Ca8CoPt (Fm-3m)

Ca8CoPt was modelled from Ca4Ni (Pm-3m) by replacing Ni by Co, then replacing 50% of the Co by Pt in an ordered pattern.

We optimised the atoms and lattice with plane-wave r2SCAN in our DFT code, keeping the symmetry. For comparison we relaxed it with the hybrid HSE06 (our DFT code), PBEsol (our DFT code) and the machine-learned potential MACE-MPA-0.

Computing times, on virtual CPUs of a shared Intel Xeon server
Method | k-points | One run
r2SCAN (our DFT code) | 6×6×6 | 1.7 min on 1 CPU
PBEsol (our DFT code) | 6×6×6 | 78 s on 1 CPU
r2SCAN+rVV10 (our DFT code) | 6×6×6 | 61 s on 1 CPU
r2SCAN-L (VASP) | 6×6×6 | not given
HSE06 (our DFT code) | 6×6×6 | 93 s on 12 CPUs
MACE-MPA-0 | n/a | under 1 s on 1 CPU
PBEsol+DMFT (w2dynamics) | 6×6×6 | not given
One run is the wall time to compute the 10-atom cell from scratch, at fixed geometry with those k-points, plus any analysis of its bands, orbitals and charges, which differs between methods. DMFT's k-points and times are for primitive cells, which can have fewer atoms, and one run covers its bands and all the iterations of its loop.

The properties listed below are for a state with no moment on Co. HSE06 tends to make a metal's bands too wide and its moments too large, so a GGA is often nearer to measurement. The density of states is a broadened average over interpolated bands, and can be 20% or more from the value at the Fermi level itself.

Cubic, Fm-3m (No. 225), with a = 11.181 Å
Ca 8c (1/4, 1/4, 1/4), 24e (0, 0, 0.2539)
Pt 4a (0, 0, 0)
Co 4b (0, 0, 1/2)

Formation energy (eV/atom): r2SCAN gives −0.116, HSE06 gives −0.068, PBEsol gives −0.122, MACE-MPA-0 gives −0.141
Volume per atom (Å³): r2SCAN gives 34.95, HSE06 gives 35.33, PBEsol gives 33.49, MACE-MPA-0 gives 35.64
Bulk modulus (GPa): HSE06 gives 28, PBEsol gives 29, MACE-MPA-0 gives 25
Density of states within 0.4 eV of E_F (states/eV per atom): r2SCAN gives 0.70, HSE06 gives 0.55, PBEsol gives 0.78
Shear modulus (GPa): HSE06 gives 16, PBEsol gives 16, MACE-MPA-0 gives 13
Debye temperature from elasticity (K): HSE06 gives 244, PBEsol gives 244, MACE-MPA-0 gives 226

It has no band gap in r2SCAN. It has none in HSE06 either. Dynamical mean-field theory (PBEsol+DMFT in w2dynamics; U = 7.3 eV and J = 0.88 eV on Co d) describes the paramagnet at 600 K. Such results depend on U and J. The paramagnet is a Fermi liquid. It has a mass enhancement of 1.2 and no large unscreened d moment.

At 0 K, r2SCAN finds no imaginary vibration at the zone centre.